Relaxed structures: Zn6STe5

In Zn6STe5, every Zn atom was replaced by Cd or Hg. Each began in the structure of Zn6STe5, and the atoms and the lattice relaxed within its symmetry.

Cd6STe5 (P-4m2), relaxed in PBEsol (Quantum ESPRESSO):
{"group": "P-4m2", "cell": {"a": 4.532, "c": 19.043}, "sites": [["Cd", "2g", 0, 0.5, 0.087], ["Cd", "2g", 0, 0.5, 0.4339], ["Cd", "2g", 0, 0.5, 0.7391], ["S", "1c", 0.5, 0.5, 0.5], ["Te", "1a", 0, 0, 0], ["Te", "2e", 0, 0, 0.3474], ["Te", "2f", 0.5, 0.5, 0.1739]]}

Hg6STe5 (P-4m2), relaxed in PBEsol (Quantum ESPRESSO):
{"group": "P-4m2", "cell": {"a": 4.555, "c": 19.144}, "sites": [["Hg", "2g", 0, 0.5, 0.0868], ["Hg", "2g", 0, 0.5, 0.4327], ["Hg", "2g", 0, 0.5, 0.7396], ["S", "1c", 0.5, 0.5, 0.5], ["Te", "1a", 0, 0, 0], ["Te", "2e", 0, 0, 0.3465], ["Te", "2f", 0.5, 0.5, 0.1735]]}
